Crystal record: WAsBr (P63mc)

WAsBr was built from WAsCl (P63mc; itself made from WS2 by substitution) by replacing Cl by Br.

How was it computed?
The geometry is from PBE+D3(BJ) (VASP, 450 eV cutoff) under symmetry constraints. Single-point runs followed with G0W0@PBE (ABINIT).

Computing times, on virtual CPUs of a shared server
Method | k-points | One run
PBE+D3(BJ) (VASP) | 9×9×2 | not given
r2SCAN+rVV10 (VASP) | 9×9×2 | not given
B3PW91 (PySCF) | 5×5×1 | 38 min on 1 CPU
G0W0@PBE (ABINIT) | 4×4×1 | not given
One run is the wall time to compute the 6-atom cell from scratch, at fixed geometry with those k-points, plus any analysis of its bands, orbitals and charges, which differs between methods.

The G0W0@PBE k-mesh misses a band edge, which was reached by a step of 0.58 eV along the PBE+D3(BJ) bands. Spin-orbit coupling is left out of the properties listed below, though the crystal holds W. The formation energy's elemental references include the Br2 molecule.

What does the calculation predict?
Property | PBE+D3(BJ) | G0W0@PBE
Band gap (eV) | 0.52 | 0.84
Formation energy (eV/atom) | −0.076 | n/a
Volume per atom (Å³) | 19.77 | n/a
Bulk modulus (GPa) | 61 | n/a

In PBE+D3(BJ) the gap is indirect; the valence edge is mainly W d; the conduction edge is mainly W d. The hybrid B3PW91 in the program PySCF disagrees on the band gap, giving 1.54 eV. Local-orbital optB88-vdW in the program CP2K disagrees on the volume per atom, giving 21.19 Å³.

What is known of its stability?
At 0 K, PBE+D3(BJ) finds no imaginary vibration at the zone centre.

Where are the atoms?
The crystal is hexagonal (P63mc). Its primitive cell in JSON:
{"lattice_angstrom": [[1.6261, -2.8165, 0.0], [-3.2522, 0.0, 0.0], [0.0, 0.0, -12.9503]], "species": ["Br", "Br", "As", "As", "W", "W"], "fractional": [[0.3333, 0.6667, 0.3874], [0.6667, 0.3333, 0.8874], [0.3333, 0.6667, 0.1145], [0.6667, 0.3333, 0.6145], [0.3333, 0.6667, 0.7481], [0.6667, 0.3333, 0.2481]]}